Relaxed structures: Sr2MgZn

Films of Sr2MgZn with (11-20) faces were cut to different thicknesses. Each has the bulk's composition, and bare surfaces. The in-plane lattice was held at the bulk's, and all atoms relaxed.

Sr2MgZn (R3m), relaxed in PBEsol:
{"group": "R3m", "cell": {"a": 4.718, "c": 22.901}, "sites": [["Mg", "3a", 0, 0, 0.4247], ["Sr", "3a", 0, 0, 0.0001], ["Sr", "3a", 0, 0, 0.1831], ["Zn", "3a", 0, 0, 0.7583]]}

The (11-20) surface of Sr2MgZn (R3m), 4.7 Å film, relaxed in r2SCAN:
8
Lattice="8.3981 0.1366 0 -2.8019 7.7187 0 0 0 15.3697" pbc="T T F"
Mg -0.404 7.364 6.133
Sr -1.27 3.713 6.599
Sr 2.708 5.196 6.626
Zn 1.561 2.141 7.033
Zn 0.161 6 8.337
Sr 4.109 1.337 8.744
Sr -2.671 7.572 8.77
Mg 0.997 3.505 9.237

The (11-20) surface of Sr2MgZn (R3m), 4.7 Å film, relaxed in PBEsol:
8
Lattice="8.105 0.0443 0 -2.7884 7.6814 0 0 0 15.3697" pbc="T T F"
Mg -0.471 7.28 6.126
Sr -1.284 3.688 6.606
Sr 2.573 5.152 6.635
Zn 1.489 2.105 6.978
Zn 0.095 5.946 8.391
Sr 3.967 1.311 8.735
Sr -2.679 7.529 8.764
Mg 0.923 3.439 9.244

The (11-20) surface of Sr2MgZn (R3m), 7.1 Å film, relaxed in r2SCAN:
12
Lattice="8.3981 0.1366 0 -2.8019 7.7187 0 0 0 17.7394" pbc="T T F"
Mg -0.36 7.214 6.341
Zn 1.599 2.096 6.606
Sr -1.354 3.764 6.637
Sr 2.702 5.315 6.652
Sr 4.092 1.473 8.87
Mg 1.1 3.351 8.87
Zn 0.192 5.95 8.87
Sr -2.771 7.69 8.87
Zn 1.599 2.096 11.133
Sr -1.354 3.764 11.103
Sr 2.702 5.315 11.088
Mg -0.36 7.214 11.398

The (11-20) surface of Sr2MgZn (R3m), 7.1 Å film, relaxed in PBEsol:
12
Lattice="8.105 0.0443 0 -2.7884 7.6814 0 0 0 17.7394" pbc="T T F"
Mg -0.474 7.131 6.312
Zn 1.551 2.087 6.576
Sr 6.735 3.749 6.673
Sr 2.581 5.302 6.667
Sr 0.03 0.012 8.87
Sr 3.941 1.347 8.87
Mg 1.088 3.32 8.87
Zn 0.074 5.866 8.87
Sr 6.735 3.749 11.066
Sr 2.581 5.302 11.073
Zn 1.551 2.087 11.163
Mg -0.474 7.131 11.428

The (11-20) surface of Sr2MgZn (R3m), 9.5 Å film, relaxed in r2SCAN:
16
Lattice="8.3981 0.1366 0 -2.8019 7.7187 0 0 0 20.1091" pbc="T T F"
Mg -0.387 7.254 6.321
Sr -1.282 3.754 6.665
Sr 2.683 5.252 6.686
Zn 1.608 2.06 6.779
Zn 0.183 5.94 8.699
Sr 4.125 1.517 8.844
Sr 5.563 7.841 8.861
Mg 1.097 3.346 9.052
Mg -0.304 7.206 11.057
Sr 6.964 3.982 11.248
Sr 2.724 5.376 11.265
Zn 1.584 2.081 11.41
Zn 0.207 5.919 13.331
Sr 4.084 1.393 13.423
Sr -2.683 7.614 13.444
Mg 1.014 3.395 13.789

The (11-20) surface of Sr2MgZn (R3m), 9.5 Å film, relaxed in PBEsol:
16
Lattice="8.105 0.0443 0 -2.7884 7.6814 0 0 0 20.1091" pbc="T T F"
Mg -0.475 7.176 6.328
Sr -1.294 3.71 6.67
Sr 2.554 5.22 6.712
Zn 1.55 2.046 6.75
Zn 0.086 5.865 8.719
Sr 3.974 1.444 8.842
Sr 8.072 0.049 8.886
Mg 1.04 3.302 9.039
Mg -0.354 7.143 11.071
Sr 6.678 3.889 11.223
Sr 2.579 5.285 11.267
Zn 1.48 2.025 11.39
Sr 3.948 1.379 13.397
Zn 0.156 5.886 13.359
Sr -2.688 7.55 13.439
Mg 0.919 3.336 13.781
